Relaxed structures: BaSi2

Biaxial strain was applied to BaSi2 in the (10-10) plane. Positive strain is tensile. The atoms and the rest of the lattice relaxed, so that the only stress is the imposed one.

BaSi2 (P-3m1), relaxed in SOGGA (VASP):
{"group": "P-3m1", "cell": {"a": 4.029, "c": 5.118}, "sites": [["Ba", "1a", 0, 0, 0], ["Si", "2d", "1/3", "2/3", 0.4475]]}

BaSi2 (P-3m1), relaxed in r2SCAN+rVV10+SOC (our DFT code):
{"group": "P-3m1", "cell": {"a": 4.047, "c": 5.336}, "sites": [["Ba", "1a", 0, 0, 0], ["Si", "2d", "1/3", "2/3", 0.437]]}

BaSi2 (P-3m1), -1.5% biaxial strain in the (10-10) plane, relaxed in r2SCAN (our DFT code):
{"group": "C2/m", "cell": {"a": 7.095, "b": 3.996, "c": 5.297, "beta": 90.56}, "sites": [["Ba", "2a", 0, 0, 0], ["Si", "4i", 0.166, 0.5, 0.5613]]}

BaSi2 (P-3m1), -1.5% biaxial strain in the (10-10) plane, relaxed in PBEsol (our DFT code):
{"group": "C2/m", "cell": {"a": 7.059, "b": 3.976, "c": 5.106, "beta": 90.5}, "sites": [["Ba", "2a", 0, 0, 0], ["Si", "4i", 0.1658, 0.5, 0.5545]]}

BaSi2 (P-3m1), -1.5% biaxial strain in the (10-10) plane, relaxed in SOGGA (VASP):
{"group": "C2/m", "cell": {"a": 7.047, "b": 3.968, "c": 5.041, "beta": 90.48}, "sites": [["Ba", "2a", 0, 0, 0], ["Si", "4i", 0.1657, 0.5, 0.5495]]}

BaSi2 (P-3m1), -1.5% biaxial strain in the (10-10) plane, relaxed in r2SCAN+rVV10+SOC (our DFT code):
{"group": "C2/m", "cell": {"a": 7.079, "b": 3.986, "c": 5.255, "beta": 90.56}, "sites": [["Ba", "2a", 0, 0, 0], ["Si", "4i", 0.166, 0.5, 0.5598]]}

BaSi2 (P-3m1), -1.5% biaxial strain in the (10-10) plane, relaxed in HSE06 (our DFT code):
{"group": "C2/m", "cell": {"a": 7.064, "b": 3.986, "c": 5.292, "beta": 90.56}, "sites": [["Ba", "2a", 0, 0, 0], ["Si", "4i", 0.1664, 0.5, 0.5673]]}

BaSi2 (P-3m1), -0.75% biaxial strain in the (10-10) plane, relaxed in r2SCAN (our DFT code):
{"group": "C2/m", "cell": {"a": 7.062, "b": 4.027, "c": 5.338, "beta": 90.29}, "sites": [["Ba", "2a", 0, 0, 0], ["Si", "4i", 0.1664, 0.5, 0.563]]}

BaSi2 (P-3m1), -0.75% biaxial strain in the (10-10) plane, relaxed in PBEsol (our DFT code):
{"group": "C2/m", "cell": {"a": 7.024, "b": 4.007, "c": 5.145, "beta": 90.25}, "sites": [["Ba", "2a", 0, 0, 0], ["Si", "4i", 0.1663, 0.5, 0.5556]]}

BaSi2 (P-3m1), -0.75% biaxial strain in the (10-10) plane, relaxed in SOGGA (VASP):
{"group": "C2/m", "cell": {"a": 7.011, "b": 3.999, "c": 5.08, "beta": 90.24}, "sites": [["Ba", "2a", 0, 0, 0], ["Si", "4i", 0.1662, 0.5, 0.5512]]}

BaSi2 (P-3m1), -0.75% biaxial strain in the (10-10) plane, relaxed in r2SCAN+rVV10+SOC (our DFT code):
{"group": "C2/m", "cell": {"a": 7.045, "b": 4.016, "c": 5.295, "beta": 90.29}, "sites": [["Ba", "2a", 0, 0, 0], ["Si", "4i", 0.1663, 0.5, 0.5614]]}

BaSi2 (P-3m1), -0.75% biaxial strain in the (10-10) plane, relaxed in HSE06 (our DFT code):
{"group": "C2/m", "cell": {"a": 7.037, "b": 4.017, "c": 5.332, "beta": 90.28}, "sites": [["Ba", "2a", 0, 0, 0], ["Si", "4i", 0.1665, 0.5, 0.5678]]}

BaSi2 (P-3m1), +0.75% biaxial strain in the (10-10) plane, relaxed in r2SCAN (our DFT code):
{"group": "C2/m", "cell": {"a": 6.995, "b": 4.088, "c": 5.418, "beta": 90.29}, "sites": [["Ba", "2a", 0, 0, 0], ["Si", "4i", 0.1669, 0.5, 0.4352]]}

BaSi2 (P-3m1), +0.75% biaxial strain in the (10-10) plane, relaxed in PBEsol (our DFT code):
{"group": "C2/m", "cell": {"a": 6.959, "b": 4.067, "c": 5.223, "beta": 90.27}, "sites": [["Ba", "2a", 0, 0, 0], ["Si", "4i", 0.1671, 0.5, 0.4417]]}

BaSi2 (P-3m1), +0.75% biaxial strain in the (10-10) plane, relaxed in SOGGA (VASP):
{"group": "C2/m", "cell": {"a": 6.945, "b": 4.059, "c": 5.156, "beta": 90.25}, "sites": [["Ba", "2a", 0, 0, 0], ["Si", "4i", 0.1671, 0.5, 0.4465]]}

BaSi2 (P-3m1), +0.75% biaxial strain in the (10-10) plane, relaxed in r2SCAN+rVV10+SOC (our DFT code):
{"group": "C2/m", "cell": {"a": 6.975, "b": 4.077, "c": 5.375, "beta": 90.3}, "sites": [["Ba", "2a", 0, 0, 0], ["Si", "4i", 0.167, 0.5, 0.4359]]}

BaSi2 (P-3m1), +0.75% biaxial strain in the (10-10) plane, relaxed in HSE06 (our DFT code):
{"group": "C2/m", "cell": {"a": 6.982, "b": 4.077, "c": 5.413, "beta": 90.29}, "sites": [["Ba", "2a", 0, 0, 0], ["Si", "4i", 0.1668, 0.5, 0.4312]]}

BaSi2 (P-3m1), +1.5% biaxial strain in the (10-10) plane, relaxed in r2SCAN (our DFT code):
{"group": "C2/m", "cell": {"a": 6.961, "b": 4.118, "c": 5.459, "beta": 90.6}, "sites": [["Ba", "2a", 0, 0, 0], ["Si", "4i", 0.1671, 0.5, 0.4342]]}

BaSi2 (P-3m1), +1.5% biaxial strain in the (10-10) plane, relaxed in PBEsol (our DFT code):
{"group": "C2/m", "cell": {"a": 6.924, "b": 4.098, "c": 5.262, "beta": 90.56}, "sites": [["Ba", "2a", 0, 0, 0], ["Si", "4i", 0.1675, 0.5, 0.44]]}

BaSi2 (P-3m1), +1.5% biaxial strain in the (10-10) plane, relaxed in SOGGA (VASP):
{"group": "C2/m", "cell": {"a": 6.909, "b": 4.089, "c": 5.195, "beta": 90.52}, "sites": [["Ba", "2a", 0, 0, 0], ["Si", "4i", 0.1677, 0.5, 0.4455]]}

BaSi2 (P-3m1), +1.5% biaxial strain in the (10-10) plane, relaxed in LDA (GPAW):
{"group": "C2/m", "cell": {"a": 6.891, "b": 4.079, "c": 5.229, "beta": 90.55}, "sites": [["Ba", "2a", 0, 0, 0], ["Si", "4i", 0.1675, 0.5, 0.4418]]}

BaSi2 (P-3m1), +1.5% biaxial strain in the (10-10) plane, relaxed in r2SCAN+rVV10+SOC (our DFT code):
{"group": "C2/m", "cell": {"a": 6.941, "b": 4.107, "c": 5.415, "beta": 90.61}, "sites": [["Ba", "2a", 0, 0, 0], ["Si", "4i", 0.1672, 0.5, 0.435]]}

BaSi2 (P-3m1), +1.5% biaxial strain in the (10-10) plane, relaxed in HSEsol (our DFT code):
{"group": "C2/m", "cell": {"a": 6.907, "b": 4.081, "c": 5.376, "beta": 90.59}, "sites": [["Ba", "2a", 0, 0, 0], ["Si", "4i", 0.167, 0.5, 0.4319]]}

BaSi2 (P-3m1), +1.5% biaxial strain in the (10-10) plane, relaxed in HSE06 (our DFT code):
{"group": "C2/m", "cell": {"a": 6.953, "b": 4.108, "c": 5.453, "beta": 90.59}, "sites": [["Ba", "2a", 0, 0, 0], ["Si", "4i", 0.1669, 0.5, 0.4307]]}

BaSi2 (P-3m1), +1.5% biaxial strain in the (10-10) plane, other dimensions held, relaxed in r2SCAN (our DFT code):
{"group": "C2/m", "cell": {"a": 7.027, "b": 4.118, "c": 5.459, "beta": 90.0}, "sites": [["Ba", "2a", 0, 0, 0], ["Si", "4i", 0.167, 0.5, 0.4339]]}

BaSi2 (P-3m1), +1.5% biaxial strain in the (10-10) plane, other dimensions held, relaxed in PBEsol (our DFT code):
{"group": "C2/m", "cell": {"a": 6.992, "b": 4.098, "c": 5.262, "beta": 90.0}, "sites": [["Ba", "2a", 0, 0, 0], ["Si", "4i", 0.1672, 0.5, 0.4403]]}

BaSi2 (P-3m1), +1.5% biaxial strain in the (10-10) plane, other dimensions held, relaxed in SOGGA (VASP):
{"group": "C2/m", "cell": {"a": 6.978, "b": 4.089, "c": 5.195, "beta": 90.0}, "sites": [["Ba", "2a", 0, 0, 0], ["Si", "4i", 0.1673, 0.5, 0.4457]]}

BaSi2 (P-3m1), +1.5% biaxial strain in the (10-10) plane, other dimensions held, relaxed in r2SCAN+rVV10+SOC (our DFT code):
{"group": "C2/m", "cell": {"a": 7.009, "b": 4.107, "c": 5.415, "beta": 90.0}, "sites": [["Ba", "2a", 0, 0, 0], ["Si", "4i", 0.1671, 0.5, 0.4346]]}

BaSi2 (P-3m1), +1.5% biaxial strain in the (10-10) plane, other dimensions held, relaxed in HSE06 (our DFT code):
{"group": "C2/m", "cell": {"a": 7.009, "b": 4.108, "c": 5.453, "beta": 90.0}, "sites": [["Ba", "2a", 0, 0, 0], ["Si", "4i", 0.1669, 0.5, 0.4306]]}
